Tetragonal Ti6CrWFe4 from first principles

This crystal was built from Ti3MoFe2 (P4/mmm) by replacing 50% of the Mo by W in an ordered pattern, then replacing Mo by Cr.

r2SCAN: meta-GGA DFT (VASP), gave the structure
PBEsol: plane-wave DFT (GPAW), relaxed for itself
PET-OMat-S: machine-learned potential, relaxed for itself

Computing times, on virtual CPUs of a shared Intel Xeon server
Method | k-points | One run
r2SCAN (VASP) | 8×8×8 | not given
r2SCAN (GPAW) | 8×8×8 | 25 min on 8 CPUs
PBEsol (GPAW) | 8×8×8 | 7 min on 8 CPUs
mBEEF (VASP) | 8×8×8 | not given
PET-OMat-S | n/a | under 1 s on 1 CPU
One run is the wall time to compute the 12-atom cell from scratch, at fixed geometry with those k-points, plus any analysis of its bands, orbitals and charges, which differs between methods.

The properties listed below are for a state with no moment on Cr or Fe. The density of states is a broadened average over interpolated bands, and can be 20% or more from the value at the Fermi level itself.

Formation energy (eV/atom): r2SCAN gives −0.069, PBEsol gives −0.267, PET-OMat-S gives −0.246
Volume per atom (Å³): r2SCAN gives 13.46, PBEsol gives 13.20, PET-OMat-S gives 13.72
Bulk modulus (GPa): PET-OMat-S gives 169
Density of states within 0.4 eV of E_F (states/eV per atom): r2SCAN gives 0.70, PBEsol gives 0.77

It has no band gap in r2SCAN.

At 0 K, PET-OMat-S finds no imaginary vibration in a supercell of 48 atoms.

The crystal is tetragonal (I4/mmm). Its primitive cell in extended XYZ format, in Å:
12
Lattice="-2.9725 2.9725 0 -2.9725 -2.9725 0 2.9725 0 9.1422" pbc="T T T"
Ti 0 0 0
Ti -2.972 0 0
Ti 0 0 2.936
Ti -2.972 0 2.936
Ti 0 0 6.207
Ti -2.972 0 6.207
Fe -1.486 -1.486 1.453
Fe -1.486 1.486 1.454
Fe -1.486 -1.486 7.69
Fe -1.486 1.486 7.688
W -1.486 -1.486 4.571
Cr -1.486 1.486 4.571